Crystal record: Sr2Mg2HfScPd4 (C222)

Sr2Mg2HfScPd4 was modelled from SrMgTiPt2 (I-4m2) by replacing Ti by Sc, then replacing 50% of the Sc by Hf in an ordered pattern, then replacing Pt by Pd.

The geometry is from r2SCAN (our DFT code, 500 eV cutoff) under symmetry constraints. Values from the hybrid HISS+SOC (our DFT code), PBEsol (our DFT code) and the machine-learned potential PET-OMat-S follow a separate relaxation.

Computing times, on virtual CPUs of a shared AMD EPYC server
Method | k-points | One run
r2SCAN (our DFT code) | 5×6×6 | 2.3 min on 1 CPU
PBEsol (our DFT code) | 5×6×6 | 68 s on 1 CPU
r2SCAN+rVV10 (VASP) | 5×6×6 | not given
HISS+SOC (our DFT code) | 5×6×6 | 7.7 min on 16 CPUs
PET-OMat-S | n/a | under 1 s on 1 CPU
One run is the wall time to compute the 10-atom cell from scratch, at fixed geometry with those k-points, plus any analysis of its bands, orbitals and charges, which differs between methods.

HISS+SOC tends to make a metal's bands too wide and its moments too large, so a GGA is often nearer to measurement. HISS is a doubly range-separated hybrid on PBE, with exact exchange only at middle range. The density of states is a broadened average over interpolated bands, and can be 20% or more from the value at the Fermi level itself.

The crystal is orthorhombic, C222 (No. 21), with a = 6.204 Å, b = 11.908 Å, c = 6.197 Å. Its sites are Mg 2c (0, 1/2, 1/2), 2a (0, 0, 0); Hf 2d (0, 0, 1/2); Sc 2b (0, 1/2, 0); Sr 4k (1/4, 1/4, 0.750); Pd 8l (0.244, 0.1346, 0.256).

At 0 K, r2SCAN finds no imaginary vibration at the zone centre.

Property | r2SCAN | HISS+SOC | PBEsol | PET-OMat-S
Formation energy (eV/atom) | −0.559 | n/a | −0.520 | −0.563
Volume per atom (Å³) | 22.89 | 23.23 | 22.28 | 23.36
Bulk modulus (GPa) | n/a | n/a | 70 | 61
Density of states at E_F (states/eV per atom) | 0.56 | 0.47 | 0.58 | n/a
Shear modulus (GPa) | n/a | n/a | 23 | 24
Debye temperature from elasticity (K) | n/a | n/a | 225 | 228
Highest phonon at Γ (cm⁻¹) | 291 | n/a | 294 | 278

It has no band gap in r2SCAN. It has none in HISS+SOC either.